Computed properties of Au2Na3Ag3Se4 (Cm)

This crystal was modelled from KAg3Se2 (C2/m) by replacing 50% of the Ag by Na in an ordered pattern, then replacing K by Au.

GPAW relaxed the cell in PBE, with GPAW's PBE PAW data sets, plane waves to 550 eV, Gaussian smearing of 0.02 eV. That geometry also served for the hybrid HSE06@PBE (GPAW). A copy was also relaxed with the machine-learned potential MACE-MPA-0.

Computing times, on virtual CPUs of a shared server
Method | k-points | One run
PBE (GPAW) | 5×5×3 | 3.8 min on 6 CPUs
HSE06@PBE (GPAW) | 3×3×2 | 7.2 min on 4 CPUs
MACE-MPA-0 | n/a | under 1 s on 1 CPU
One run is the wall time to compute the 12-atom cell from scratch, at fixed geometry with those k-points, plus any analysis of its bands, orbitals and charges, which differs between methods.

An atom moved by 1.6 Å as the cell relaxed, so its bonds may not be those that it was built with. The cell's proportions changed by 53% as it relaxed.

Property | PBE | HSE06@PBE | MACE-MPA-0
Band gap (eV) | 0.63 | 1.29 | n/a
Formation energy (eV/atom) | −0.398 | n/a | −0.411
Volume per atom (Å³) | 26.99 | n/a | 26.97
Harmonic-mean electron mass (m_e) | 0.451 | n/a | n/a

In PBE the gap is indirect; the valence edge is mainly Ag d and Se p.

At 0 K, MACE-MPA-0 finds a vibration that is very soft or unstable.

The crystal is monoclinic, Cm (No. 8), with a = 16.044 Å, b = 4.680 Å, c = 8.688 Å, β = 96.8°. Its sites are Au 2a (0.7958, 0, 0.715), 2a (0.2057, 0, 0.159); Se 2a (0.5230, 0, 0.773), 2a (0.4845, 0, 0.268), 2a (0.7464, 0, 0.244), 2a (0.2446, 0, 0.720); Ag 2a (0.9190, 0, 0.253), 2a (0.0891, 0, 0.827), 2a (0.6007, 0, 0.054); Na 2a (0.3840, 0, 0.972), 2a (0.3801, 0, 0.514), 2a (0.6272, 0, 0.501).